Relaxed structures: RbCeS2

Shear strain was applied to RbCeS2 between [11-20] and [0001]. The strain is the decrease of the right angle between them, in hundredths of a radian. Only the atoms relaxed in the strained cells.

RbCeS2 (R-3m), spin-polarized, relaxed in PBEsol (VASP):
{"group": "R-3m", "cell": {"a": 4.163, "c": 22.682}, "sites": [["Ce", "3b", 0, 0, 0.5], ["Rb", "3a", 0, 0, 0], ["S", "6c", 0, 0, 0.2324]]}

RbCeS2 (R-3m), spin-polarized, relaxed in r2SCAN (VASP):
{"group": "R-3m", "cell": {"a": 4.261, "c": 22.925}, "sites": [["Ce", "3b", 0, 0, 0.5], ["Rb", "3a", 0, 0, 0], ["S", "6c", 0, 0, 0.2325]]}

RbCeS2 (R-3m), +2.25% shear strain between [11-20] and [0001], spin-polarized, relaxed in PBEsol (VASP):
{"group": "P-1", "cell": {"a": 4.163, "b": 4.163, "c": 7.889, "alpha": 89.38, "beta": 75.34, "gamma": 60.0}, "sites": [["Ce", "1g", 0, 0.5, 0.5], ["Rb", "1a", 0, 0, 0], ["S", "2i", 0.4597, 0.7729, 0.3028]]}

RbCeS2 (R-3m), +2.25% shear strain between [11-20] and [0001], spin-polarized, relaxed in r2SCAN (VASP):
{"group": "P-1", "cell": {"a": 4.261, "b": 4.261, "c": 7.983, "alpha": 75.16, "beta": 89.38, "gamma": 60.0}, "sites": [["Ce", "1f", 0.5, 0, 0.5], ["Rb", "1a", 0, 0, 0], ["S", "2i", 0.2273, 0.54, 0.6976]]}

RbCeS2 (R-3m), +4.5% shear strain between [11-20] and [0001], spin-polarized, relaxed in PBEsol (VASP):
{"group": "P-1", "cell": {"a": 4.163, "b": 4.163, "c": 7.846, "alpha": 88.76, "beta": 75.9, "gamma": 60.01}, "sites": [["Ce", "1g", 0, 0.5, 0.5], ["Rb", "1a", 0, 0, 0], ["S", "2i", 0.4543, 0.7788, 0.303]]}

RbCeS2 (R-3m), +4.5% shear strain between [11-20] and [0001], spin-polarized, relaxed in r2SCAN (VASP):
{"group": "P-1", "cell": {"a": 4.261, "b": 4.261, "c": 7.938, "alpha": 75.71, "beta": 88.76, "gamma": 60.01}, "sites": [["Ce", "1f", 0.5, 0, 0.5], ["Rb", "1a", 0, 0, 0], ["S", "2i", 0.2217, 0.5451, 0.6974]]}

RbCeS2 (R-3m), +6.75% shear strain between [11-20] and [0001], spin-polarized, relaxed in PBEsol (VASP):
{"group": "P-1", "cell": {"a": 4.163, "b": 4.163, "c": 7.803, "alpha": 88.13, "beta": 76.46, "gamma": 60.03}, "sites": [["Ce", "1g", 0, 0.5, 0.5], ["Rb", "1a", 0, 0, 0], ["S", "2i", 0.4491, 0.7848, 0.3033]]}

RbCeS2 (R-3m), +6.75% shear strain between [11-20] and [0001], spin-polarized, relaxed in r2SCAN (VASP):
{"group": "P-1", "cell": {"a": 4.262, "b": 4.262, "c": 7.895, "alpha": 76.27, "beta": 88.14, "gamma": 60.03}, "sites": [["Ce", "1f", 0.5, 0, 0.5], ["Rb", "1a", 0, 0, 0], ["S", "2i", 0.2158, 0.5501, 0.6971]]}
